Crystal record: Mg3SSeTe (P3m1)

Mg3SSeTe was derived from Zn3SSeTe (P3m1; itself made from ZnS by substitution) by replacing Zn by Mg.

Method
Quantum ESPRESSO relaxed the cell in PBEsol, with GBRV 1.5 ultrasoft PBEsol pseudopotentials, cutoffs of 45 Ry for the orbitals and 360 Ry for the density, and Gaussian smearing of 0.02 eV. That geometry also served for G0W0@PBE (VASP) and the hybrid HSE06 (VASP). A copy was also relaxed with the machine-learned potential PET-OMat-S.

Computing times, on virtual CPUs of a shared server
Method | k-points | One run
PBEsol (Quantum ESPRESSO) | 8×8×3 | 3.2 min on 1 CPU
HSE06 (VASP) | 4×4×2 | not given
G0W0@PBE (VASP) | 4×4×1 | not given
PET-OMat-S | n/a | under 1 s on 1 CPU
One run is the wall time to compute the 6-atom cell from scratch, at fixed geometry with those k-points, plus any analysis of its bands, orbitals and charges, which differs between methods.

The G0W0@PBE gap is rough, as its k-mesh is coarse. Spin-orbit coupling is left out of the properties listed below, though the crystal holds Te. The formation energy's elemental references include the S8 molecule.

Structure
The crystal is trigonal (P3m1). Its primitive cell in POSCAR format:
Mg3SSeTe
1.0
2.1179 -3.6684 0
-4.2359 0 0
0 0 -10.4484
S Mg Se Te
1 3 1 1
Direct
0.6667 0.3333 0.5773
0 0 0.018
0.6667 0.3333 0.3434
0.3333 0.6667 0.6408
0 0 0.2639
0.3333 0.6667 0.9067

Properties
Band gap (eV): PBEsol gives 1.36, G0W0@PBE gives 2.78, HSE06 gives 2.32
Formation energy (eV/atom): PBEsol gives −1.110, PET-OMat-S gives −1.140
Volume per atom (Å³): PBEsol gives 27.06, PET-OMat-S gives 27.92
Bulk modulus (GPa): PBEsol gives 45, PET-OMat-S gives 42
Harmonic-mean electron mass (m_e): PBEsol gives 0.206
Harmonic-mean hole mass (m_e): PBEsol gives 0.45
Shear modulus (GPa): PBEsol gives 14, PET-OMat-S gives 15
Debye temperature from elasticity (K): PBEsol gives 237, PET-OMat-S gives 241

In PBEsol the gap is direct; the valence edge is mainly Te p.

Stability
At 0 K, PBEsol finds no imaginary vibration at the zone centre.